Relaxed structures: Pb2HfTiO6

In Pb2HfTiO6, every Ti atom was replaced by Zr, Nb or Sn. Each began in the structure of Pb2HfTiO6, and the atoms and the lattice relaxed within its symmetry.

Pb2HfZrO6 (I4/m), held on the lattice of Pb2HfTiO6, relaxed in PBE (VASP):
{"group": "I4/m", "cell": {"a": 5.71, "c": 8.159}, "sites": [["Hf", "2a", 0, 0, 0], ["O", "4e", 0, 0, 0.249], ["O", "8h", 0.1941, 0.3035, 0], ["Pb", "4d", 0, 0.5, 0.25], ["Zr", "2b", 0, 0, 0.5]]}
